Relaxed structures: Hf5CN4

Films of Hf5CN4 with (100) faces were cut to different thicknesses. Each has the bulk's composition, and bare surfaces. Indices refer to the conventional cell of the ordered crystal (C2/m). On the cubic axes of the simpler crystal in which C and N aren't told apart, (100) is of the type {211}. The in-plane lattice was held at the bulk's, and all atoms relaxed.

Hf5CN4 (C2/m), relaxed in r2SCAN:
{"group": "C2/m", "cell": {"a": 10.67, "b": 3.217, "c": 7.886, "beta": 119.48}, "sites": [["C", "2d", 0, 0.5, 0.5], ["Hf", "2b", 0, 0.5, 0], ["Hf", "4i", 0.1003, 0, 0.405], ["Hf", "4i", 0.1945, 0.5, 0.7955], ["N", "4i", 0.0997, 0, 0.903], ["N", "4i", 0.1981, 0.5, 0.2935]]}

Hf5CN4 (C2/m), relaxed in PBEsol:
{"group": "C2/m", "cell": {"a": 10.611, "b": 3.2, "c": 7.84, "beta": 119.5}, "sites": [["C", "2d", 0, 0.5, 0.5], ["Hf", "2b", 0, 0.5, 0], ["Hf", "4i", 0.1003, 0, 0.4037], ["Hf", "4i", 0.196, 0.5, 0.7973], ["N", "4i", 0.0993, 0, 0.9018], ["N", "4i", 0.1989, 0.5, 0.2953]]}

The (100) surface of Hf5CN4 (C2/m), 4.6 Å film, relaxed in r2SCAN:
10
Lattice="7.8861 0 0 0 3.2167 0 0 0 16.6739" pbc="T T F"
Hf 0.025 0 6.735
N 3.955 0 6.688
Hf 5.1 1.608 7.141
N 1.213 1.608 7.529
Hf 2.628 0 8.337
C 6.571 0 8.337
N 4.043 1.608 9.145
Hf 0.156 1.608 9.533
Hf 5.231 0 9.939
N 1.301 0 9.986

The (100) surface of Hf5CN4 (C2/m), 4.6 Å film, relaxed in PBEsol:
10
Lattice="7.8395 0 0 0 3.1997 0 0 0 16.6739" pbc="T T F"
Hf 0.034 0 6.729
N 3.933 0 6.692
Hf 5.081 1.6 7.175
N 1.207 1.6 7.523
Hf 2.612 0 8.337
C 6.532 0 8.337
N 4.017 1.6 9.151
Hf 0.143 1.6 9.499
Hf 5.19 0 9.945
N 1.292 0 9.982

The (100) surface of Hf5CN4 (C2/m), 9.2 Å film, relaxed in r2SCAN:
20
Lattice="7.8861 0 0 0 3.2167 0 0 0 21.2914" pbc="T T F"
Hf 0.063 0 6.636
N 4.034 0 6.733
Hf 5.189 1.608 7.252
N 1.287 1.608 7.447
Hf 2.661 0 8.223
C 6.618 0 8.305
N 3.966 1.608 9.253
Hf 7.867 1.608 9.303
Hf 5.29 0 10.125
N 1.392 0 10.17
N 6.491 1.608 11.121
Hf 2.593 1.608 11.167
Hf 0.016 0 11.989
N 3.917 0 12.038
C 1.265 1.608 12.986
Hf 5.222 1.608 13.069
N 6.596 0 13.845
Hf 2.694 0 14.039
N 3.849 1.608 14.558
Hf 7.82 1.608 14.655

The (100) surface of Hf5CN4 (C2/m), 9.2 Å film, relaxed in PBEsol:
20
Lattice="7.8395 0 0 0 3.1997 0 0 0 21.2914" pbc="T T F"
Hf 0.064 0 6.659
N 3.993 0 6.746
Hf 5.14 1.6 7.298
N 1.267 1.6 7.449
Hf 2.632 0 8.254
C 6.57 0 8.313
N 3.941 1.6 9.252
Hf 7.816 1.6 9.31
Hf 5.248 0 10.138
N 1.37 0 10.172
N 6.466 1.6 11.119
Hf 2.588 1.6 11.154
Hf 0.02 0 11.982
N 3.896 0 12.039
C 1.267 1.6 12.978
Hf 5.204 1.6 13.038
N 6.57 0 13.843
Hf 2.697 0 13.994
N 3.844 1.6 14.546
Hf 7.772 1.6 14.632

The (100) surface of Hf5CN4 (C2/m), 13.9 Å film, relaxed in r2SCAN:
30
Lattice="7.8861 0 0 0 3.2167 0 0 0 25.909" pbc="T T F"
Hf 0.069 0 6.622
N 4.037 0 6.713
Hf 5.193 1.608 7.239
N 1.291 1.608 7.444
Hf 2.666 0 8.197
C 6.627 0 8.288
N 3.971 1.608 9.233
Hf 7.868 1.608 9.295
Hf 5.299 0 10.103
N 1.378 0 10.167
Hf 2.627 1.608 11.134
N 6.522 1.608 11.118
Hf 0.027 0 12.026
N 3.962 0 12.007
C 1.312 1.608 12.954
Hf 5.255 1.608 12.954
Hf 2.597 0 13.883
N 6.549 0 13.902
N 3.989 1.608 14.791
Hf 7.883 1.608 14.775
N 1.247 0 15.742
Hf 5.212 0 15.806
Hf 2.642 1.608 16.614
N 6.54 1.608 16.676
C 3.883 0 17.621
Hf 7.845 0 17.712
N 1.334 1.608 18.464
Hf 5.317 1.608 18.67
N 6.474 0 19.196
Hf 2.556 0 19.287

The (100) surface of Hf5CN4 (C2/m), 13.9 Å film, relaxed in PBEsol:
30
Lattice="7.8395 0 0 0 3.1997 0 0 0 25.909" pbc="T T F"
Hf 0.068 0 6.657
N 3.994 0 6.74
Hf 5.141 1.6 7.301
N 1.271 1.6 7.458
Hf 2.634 0 8.241
C 6.577 0 8.308
N 3.941 1.6 9.245
Hf 7.815 1.6 9.315
Hf 5.257 0 10.13
N 1.355 0 10.184
Hf 2.615 1.6 11.135
N 6.489 1.6 11.128
Hf 0.019 0 12.031
N 3.931 0 12.017
C 1.304 1.6 12.954
Hf 5.224 1.6 12.954
Hf 2.59 0 13.878
N 6.517 0 13.892
N 3.96 1.6 14.781
Hf 7.834 1.6 14.774
N 1.254 0 15.724
Hf 5.191 0 15.779
Hf 2.634 1.6 16.594
N 6.507 1.6 16.664
C 3.871 0 17.601
Hf 7.814 0 17.668
N 1.338 1.6 18.451
Hf 5.308 1.6 18.608
N 6.455 0 19.169
Hf 2.541 0 19.252

The (100) surface of Hf5CN4 (C2/m), 18.5 Å film, relaxed in r2SCAN:
40
Lattice="7.8861 0 0 0 3.2167 0 0 0 30.5265" pbc="T T F"
Hf 0.069 0 6.603
N 4.037 0 6.695
Hf 5.196 1.608 7.223
N 1.292 1.608 7.431
Hf 2.667 0 8.177
C 6.628 0 8.272
N 3.972 1.608 9.217
Hf 7.87 1.608 9.278
Hf 5.302 0 10.083
N 1.382 0 10.151
Hf 2.629 1.608 11.12
N 6.524 1.608 11.103
Hf 0.034 0 12.014
N 3.965 0 12.002
C 1.326 1.608 12.937
Hf 5.261 1.608 12.933
Hf 2.591 0 13.878
N 6.548 0 13.877
Hf 0.005 1.608 14.749
N 3.984 1.608 14.781
N 1.268 0 15.746
Hf 5.247 0 15.777
Hf 2.661 1.608 16.648
N 6.59 1.608 16.65
C 3.926 0 17.59
Hf 7.877 0 17.594
N 1.288 1.608 18.525
Hf 5.218 1.608 18.513
Hf 2.623 0 19.407
N 6.614 0 19.423
N 3.87 1.608 20.375
Hf 7.836 1.608 20.443
Hf 5.268 0 21.248
N 1.28 0 21.309
Hf 2.585 1.608 22.349
C 6.51 1.608 22.255
N 3.961 0 23.095
Hf 0.057 0 23.303
N 1.215 1.608 23.831
Hf 5.183 1.608 23.923

The (100) surface of Hf5CN4 (C2/m), 18.5 Å film, relaxed in PBEsol:
40
Lattice="7.8395 0 0 0 3.1997 0 0 0 30.5265" pbc="T T F"
Hf 0.065 0 6.651
N 3.992 0 6.734
Hf 5.14 1.6 7.299
N 1.269 1.6 7.457
Hf 2.633 0 8.234
C 6.576 0 8.304
N 3.941 1.6 9.242
Hf 7.814 1.6 9.311
Hf 5.259 0 10.125
N 1.357 0 10.183
Hf 2.617 1.6 11.134
N 6.49 1.6 11.127
Hf 0.025 0 12.03
N 3.933 0 12.024
C 1.316 1.6 12.949
Hf 5.226 1.6 12.946
Hf 2.583 0 13.886
N 6.514 0 13.88
Hf 0.001 1.6 14.762
N 3.954 1.6 14.789
N 1.268 0 15.738
Hf 5.22 0 15.764
Hf 2.639 1.6 16.64
N 6.546 1.6 16.646
C 3.905 0 17.578
Hf 7.834 0 17.58
N 1.288 1.6 18.503
Hf 5.196 1.6 18.496
Hf 2.604 0 19.393
N 6.571 0 19.399
N 3.864 1.6 20.344
Hf 7.802 1.6 20.402
Hf 5.246 0 21.215
N 1.28 0 21.285
C 6.484 1.6 22.222
Hf 2.588 1.6 22.292
N 3.952 0 23.07
Hf 0.081 0 23.227
N 1.229 1.6 23.792
Hf 5.156 1.6 23.875
